Relaxed structures: TaRhCoZn

Films of TaRhCoZn with (100) faces were cut to different thicknesses. Each has the bulk's composition, and bare surfaces. The in-plane lattice was held at the bulk's, and all atoms relaxed.

The (100) surface of TaRhCoZn (I-4m2), 4.0 Å film, relaxed in r2SCAN:
8
Lattice="6.7301 0 0 0 4.0179 0 0 0 14.9929" pbc="T T F"
Rh 4.908 0 6.31
Zn 0.258 2.009 6.287
Ta 3.135 2.009 6.748
Co 1.794 0 6.918
Co 5.159 2.009 8.075
Ta 6.501 0 8.244
Zn 3.624 0 8.706
Rh 1.542 2.009 8.682

The (100) surface of TaRhCoZn (I-4m2), 4.0 Å film, relaxed in PBEsol:
8
Lattice="6.7563 0 0 0 3.9855 0 0 0 14.9929" pbc="T T F"
Rh 4.932 0 6.329
Zn 0.246 1.993 6.29
Ta 3.161 1.993 6.745
Co 1.796 0 6.906
Co 5.174 1.993 8.087
Ta 6.539 0 8.248
Zn 3.624 0 8.703
Rh 1.554 1.993 8.664

The (100) surface of TaRhCoZn (I-4m2), 6.0 Å film, relaxed in r2SCAN:
12
Lattice="6.7301 0 0 0 4.0179 0 0 0 16.9858" pbc="T T F"
Zn 0.089 2.009 6.305
Rh 5.034 0 6.525
Ta 3.279 2.009 6.525
Co 1.757 0 6.652
Zn 3.405 0 8.493
Ta 6.668 0 8.493
Rh 1.662 2.009 8.493
Co 4.963 2.009 8.493
Co 1.757 0 10.334
Rh 5.034 0 10.461
Ta 3.279 2.009 10.461
Zn 0.089 2.009 10.68

The (100) surface of TaRhCoZn (I-4m2), 6.0 Å film, relaxed in PBEsol:
12
Lattice="6.7563 0 0 0 3.9855 0 0 0 16.9858" pbc="T T F"
Zn 0.08 1.993 6.335
Rh 5.048 0 6.543
Ta 3.304 1.993 6.528
Co 1.761 0 6.67
Zn 3.418 0 8.493
Ta 6.7 0 8.493
Rh 1.687 1.993 8.493
Co 4.971 1.993 8.493
Co 1.761 0 10.316
Rh 5.048 0 10.443
Ta 3.304 1.993 10.458
Zn 0.08 1.993 10.65

The (100) surface of TaRhCoZn (I-4m2), 8.0 Å film, relaxed in r2SCAN:
16
Lattice="6.7301 0 0 0 4.0179 0 0 0 18.9787" pbc="T T F"
Zn 0.122 2.009 6.281
Rh 5.032 0 6.491
Ta 3.282 2.009 6.531
Co 1.76 0 6.667
Ta 6.685 0 8.418
Co 5.001 2.009 8.419
Zn 3.373 0 8.512
Rh 1.665 2.009 8.517
Rh 5.03 0 10.462
Zn 0.008 2.009 10.467
Co 1.636 0 10.56
Ta 3.32 2.009 10.561
Co 5.125 2.009 12.312
Ta 6.647 0 12.447
Rh 1.667 2.009 12.488
Zn 3.488 0 12.698

The (100) surface of TaRhCoZn (I-4m2), 8.0 Å film, relaxed in PBEsol:
16
Lattice="6.7563 0 0 0 3.9855 0 0 0 18.9787" pbc="T T F"
Zn 0.11 1.993 6.313
Rh 5.04 0 6.522
Ta 3.306 1.993 6.545
Co 1.769 0 6.691
Ta 6.716 0 8.427
Co 5.016 1.993 8.432
Zn 3.387 0 8.528
Rh 1.681 1.993 8.521
Co 1.638 0 10.547
Rh 5.06 0 10.458
Zn 0.009 1.993 10.451
Ta 3.338 1.993 10.552
Co 5.147 1.993 12.287
Ta 6.684 0 12.433
Rh 1.662 1.993 12.457
Zn 3.488 0 12.666
